Ag2VGaO4 (C2/m)

This crystal was derived from Ag2CrGaO4 (P-3m1) by replacing Cr by V.

Method
PBEsol: plane-wave DFT (VASP), gave the structure
MACE-MPA-0: machine-learned potential, relaxed for itself
r2SCAN: meta-GGA DFT (VASP), relaxed for itself

Computing times, on virtual CPUs of a shared Intel Xeon server
Method | k-points | One run
PBEsol (VASP) | 11×6×3 | not given
r2SCAN (VASP) | 11×6×3 | not given
HSE06 (VASP) | 6×4×2 | not given
MACE-MPA-0 | n/a | under 1 s on 1 CPU
PBEsol+DMFT (w2dynamics) | 14×14×4 | 13 min on 8 CPUs
One run is the wall time to compute the 16-atom cell from scratch, at fixed geometry with those k-points, plus any analysis of its bands, orbitals and charges, which differs between methods. DMFT's k-points and times are for primitive cells, which can have fewer atoms, and one run covers its bands and all the iterations of its loop.

The relaxed crystal lies within 0.1 Å of the higher symmetry P-3m1. In a test of crystals so near a higher symmetry, about one in twenty had stopped over 1 meV per atom short of its minimum. The density of states is a broadened average over interpolated bands, and can be 20% or more from the value at the Fermi level itself. Bulk Ag2VGaO4 was computed with one antiparallel order, which can lower its symmetry. At its relaxed geometry under PBEsol, the parallel order ends within 15 meV per magnetic atom, so the true order is left open.

Structure
The crystal is monoclinic (C2/m). Its 16-atom cell in POSCAR format:
Ag2VGaO4
1.0
2.9381 0 0
0 5.1058 -0.023
0 -0.0546 12.5642
O V Ga Ag
8 2 2 4
Direct
0 0.3351 0.0817
0.5 0.1649 0.9183
0 0.3351 0.4159
0.5 0.1649 0.5841
0.5 0.8351 0.0817
0 0.6649 0.9183
0.5 0.8351 0.4159
0 0.6649 0.5841
0 0 0.5
0.5 0.5 0.5
0 0 0
0.5 0.5 0
0 0.3368 0.2484
0.5 0.1632 0.7516
0.5 0.8368 0.2484
0 0.6632 0.7516

Stability
At 0 K, MACE-MPA-0 finds it unstable, with imaginary vibration at the zone centre (down to 176i cm⁻¹).

Properties
Property | PBEsol | MACE-MPA-0 | r2SCAN
Band gap (eV) | 0.00 | n/a | 0.23
Formation energy (eV/atom) | −1.442 | n/a | n/a
Volume per atom (Å³) | 11.78 | 12.78 | 12.10
Density of states within 0.4 eV of E_F (states/eV per atom) | 0.37 | n/a | n/a

It has no band gap in PBEsol, and the states at the Fermi level are mainly V d. Dynamical mean-field theory (PBEsol+DMFT in w2dynamics; U = 5.8 eV and J = 0.64 eV on V d; a static U of 8 eV on O p) describes the paramagnet at 600 K. Such results depend on U and J, and some true Mott insulators stay metals. The paramagnet is a bad metal, in which d electrons of V scatter too strongly to form quasiparticles, so it has no mass enhancement. It has unscreened d moments of up to 1.9 μB.